Relaxed structures: As2Se3

Sheets with different numbers of (100) layers were taken from layered As2Se3, stacked as in the bulk. Each sheet stands free in vacuum, and its atoms and in-plane lattice relaxed.

A sheet of As2Se3 (C2/m), 1 layer, relaxed in PBE+D3(BJ) (GPAW):
10
Lattice="3.7355 0 0 0 9.3487 0 0 0 18.7977" pbc="T T F"
Se 0 2.633 6.505
As 1.868 3.931 7.649
Se 1.868 8.813 7.743
As 0 0.994 8.738
Se 0 5.903 9.017
Se 1.868 2.744 9.781
As 1.868 7.653 10.06
As 0 4.716 11.149
Se 0 9.182 11.055
Se 1.868 6.014 12.293
